Relaxed structures: Au2In2SnSb

In Au2In2SnSb, one Sb atom in 4 was replaced by Ge, Pb or Bi. All runs used one cell of 24 atoms, in which the atoms and the lattice relaxed.

Au2In2SnSb (P-4m2), relaxed in r2SCAN:
{"group": "P-4m2", "cell": {"a": 4.729, "c": 6.669}, "sites": [["Au", "2g", 0, 0.5, 0.2602], ["In", "1c", 0.5, 0.5, 0.5], ["In", "1d", 0, 0, 0.5], ["Sb", "1a", 0, 0, 0], ["Sn", "1b", 0.5, 0.5, 0]]}

Au2In2SnSb (P-4m2), relaxed in PBEsol:
{"group": "P-4m2", "cell": {"a": 4.699, "c": 6.618}, "sites": [["Au", "2g", 0, 0.5, 0.257], ["In", "1c", 0.5, 0.5, 0.5], ["In", "1d", 0, 0, 0.5], ["Sb", "1a", 0, 0, 0], ["Sn", "1b", 0.5, 0.5, 0]]}

Au2In2SnSb (P-4m2), relaxed in r2SCAN+SOC:
{"group": "P-4m2", "cell": {"a": 4.714, "c": 6.664}, "sites": [["Au", "2g", 0, 0.5, 0.2596], ["In", "1c", 0.5, 0.5, 0.5], ["In", "1d", 0, 0, 0.5], ["Sb", "1a", 0, 0, 0], ["Sn", "1b", 0.5, 0.5, 0]]}

Au2In2SnSb (P-4m2), relaxed in HSE06:
{"group": "P-4m2", "cell": {"a": 4.733, "c": 6.662}, "sites": [["Au", "2g", 0, 0.5, 0.2565], ["In", "1c", 0.5, 0.5, 0.5], ["In", "1d", 0, 0, 0.5], ["Sb", "1a", 0, 0, 0], ["Sn", "1b", 0.5, 0.5, 0]]}

Ge substituting for Sb in Au2In2SnSb (P-4m2), 1 in 4, relaxed in r2SCAN:
{"group": "I-4m2", "cell": {"a": 9.39, "c": 13.317}, "sites": [["Au", "8i", 0, 0.2423, 0.1269], ["Au", "8i", 0, 0.25, 0.6285], ["Ge", "2a", 0, 0, 0], ["In", "2c", 0, 0.5, 0.25], ["In", "2d", 0, 0.5, 0.75], ["In", "4e", 0, 0, 0.2483], ["In", "8h", 0.2496, 0.2504, 0.25], ["Sb", "2b", 0, 0, 0.5], ["Sb", "4f", 0, 0.5, 0.0018], ["Sn", "8g", 0.2454, 0.2454, 0]]}

Ge substituting for Sb in Au2In2SnSb (P-4m2), 1 in 4, relaxed in PBEsol:
{"group": "I-4m2", "cell": {"a": 9.329, "c": 13.226}, "sites": [["Au", "8i", 0, 0.2428, 0.1257], ["Au", "8i", 0, 0.2501, 0.6272], ["Ge", "2a", 0, 0, 0], ["In", "2c", 0, 0.5, 0.25], ["In", "2d", 0, 0.5, 0.75], ["In", "4e", 0, 0, 0.2483], ["In", "8h", 0.2496, 0.2504, 0.25], ["Sb", "2b", 0, 0, 0.5], ["Sb", "4f", 0, 0.5, 0.0019], ["Sn", "8g", 0.2459, 0.2459, 0]]}

Ge substituting for Sb in Au2In2SnSb (P-4m2), 1 in 4, relaxed in HSE06:
{"group": "I-4m2", "cell": {"a": 9.396, "c": 13.314}, "sites": [["Au", "8i", 0, 0.2433, 0.126], ["Au", "8i", 0, 0.2502, 0.6268], ["Ge", "2a", 0, 0, 0], ["In", "2c", 0, 0.5, 0.25], ["In", "2d", 0, 0.5, 0.75], ["In", "4e", 0, 0, 0.2481], ["In", "8h", 0.2498, 0.2502, 0.25], ["Sb", "2b", 0, 0, 0.5], ["Sb", "4f", 0, 0.5, 0.002], ["Sn", "8g", 0.2454, 0.2454, 0]]}

Pb substituting for Sb in Au2In2SnSb (P-4m2), 1 in 4, relaxed in r2SCAN:
{"group": "I-4m2", "cell": {"a": 9.453, "c": 13.408}, "sites": [["Au", "8i", 0, 0.2501, 0.6296], ["Au", "8i", 0, 0.2529, 0.1321], ["In", "2c", 0, 0.5, 0.25], ["In", "2d", 0, 0.5, 0.75], ["In", "4e", 0, 0, 0.2494], ["In", "8h", 0.2493, 0.2507, 0.75], ["Pb", "2a", 0, 0, 0], ["Sb", "2b", 0, 0, 0.5], ["Sb", "4f", 0, 0.5, 0.0017], ["Sn", "8g", 0.2495, 0.2495, 0]]}

Pb substituting for Sb in Au2In2SnSb (P-4m2), 1 in 4, relaxed in PBEsol:
{"group": "I-4m2", "cell": {"a": 9.39, "c": 13.311}, "sites": [["Au", "8i", 0, 0.2502, 0.628], ["Au", "8i", 0, 0.2532, 0.1309], ["In", "2c", 0, 0.5, 0.25], ["In", "2d", 0, 0.5, 0.75], ["In", "4e", 0, 0, 0.2495], ["In", "8h", 0.2492, 0.2508, 0.75], ["Pb", "2a", 0, 0, 0], ["Sb", "2b", 0, 0, 0.5], ["Sb", "4f", 0, 0.5, 0.0012], ["Sn", "8g", 0.2494, 0.2494, 0]]}

Pb substituting for Sb in Au2In2SnSb (P-4m2), 1 in 4, relaxed in HSE06:
{"group": "I-4m2", "cell": {"a": 9.461, "c": 13.405}, "sites": [["Au", "8i", 0, 0.25, 0.6277], ["Au", "8i", 0, 0.2535, 0.1305], ["In", "2c", 0, 0.5, 0.25], ["In", "2d", 0, 0.5, 0.75], ["In", "4e", 0, 0, 0.2492], ["In", "8h", 0.2492, 0.2508, 0.75], ["Pb", "2a", 0, 0, 0], ["Sb", "2b", 0, 0, 0.5], ["Sb", "4f", 0, 0.5, 0.0013], ["Sn", "8g", 0.2494, 0.2494, 0]]}

Bi substituting for Sb in Au2In2SnSb (P-4m2), 1 in 4, relaxed in r2SCAN:
{"group": "I-4m2", "cell": {"a": 9.478, "c": 13.378}, "sites": [["Au", "8i", 0, 0.2498, 0.3696], ["Au", "8i", 0, 0.2544, 0.8682], ["Bi", "2a", 0, 0, 0], ["In", "2c", 0, 0.5, 0.25], ["In", "2d", 0, 0.5, 0.75], ["In", "4e", 0, 0, 0.25], ["In", "8h", 0.2498, 0.2502, 0.25], ["Sb", "2b", 0, 0, 0.5], ["Sb", "4f", 0, 0.5, 0.0001], ["Sn", "8g", 0.2492, 0.2492, 0.5]]}

Bi substituting for Sb in Au2In2SnSb (P-4m2), 1 in 4, relaxed in PBEsol:
{"group": "I-4m2", "cell": {"a": 9.417, "c": 13.274}, "sites": [["Au", "8i", 0, 0.2498, 0.3713], ["Au", "8i", 0, 0.2546, 0.8697], ["Bi", "2a", 0, 0, 0], ["In", "2c", 0, 0.5, 0.25], ["In", "2d", 0, 0.5, 0.75], ["In", "4e", 0, 0, 0.2501], ["In", "8h", 0.2497, 0.2503, 0.25], ["Sb", "2b", 0, 0, 0.5], ["Sb", "4f", 0, 0.5, 0.0003], ["Sn", "8g", 0.2493, 0.2493, 0.5]]}

Bi substituting for Sb in Au2In2SnSb (P-4m2), 1 in 4, relaxed in r2SCAN+SOC:
{"group": "I-4m2", "cell": {"a": 9.454, "c": 13.365}, "sites": [["Au", "8i", 0, 0.2498, 0.37], ["Au", "8i", 0, 0.2551, 0.8679], ["Bi", "2a", 0, 0, 0], ["In", "2c", 0, 0.5, 0.25], ["In", "2d", 0, 0.5, 0.75], ["In", "4e", 0, 0, 0.25], ["In", "8h", 0.2496, 0.2504, 0.25], ["Sb", "2b", 0, 0, 0.5], ["Sb", "4f", 0, 0.5, 0], ["Sn", "8g", 0.2491, 0.2491, 0.5]]}

Bi substituting for Sb in Au2In2SnSb (P-4m2), 1 in 4, relaxed in HSE06:
{"group": "I-4m2", "cell": {"a": 9.488, "c": 13.362}, "sites": [["Au", "8i", 0, 0.2499, 0.3716], ["Au", "8i", 0, 0.2546, 0.87], ["Bi", "2a", 0, 0, 0], ["In", "2c", 0, 0.5, 0.25], ["In", "2d", 0, 0.5, 0.75], ["In", "4e", 0, 0, 0.2502], ["In", "8h", 0.2498, 0.2502, 0.25], ["Sb", "2b", 0, 0, 0.5], ["Sb", "4f", 0, 0.5, 0], ["Sn", "8g", 0.2494, 0.2494, 0.5]]}
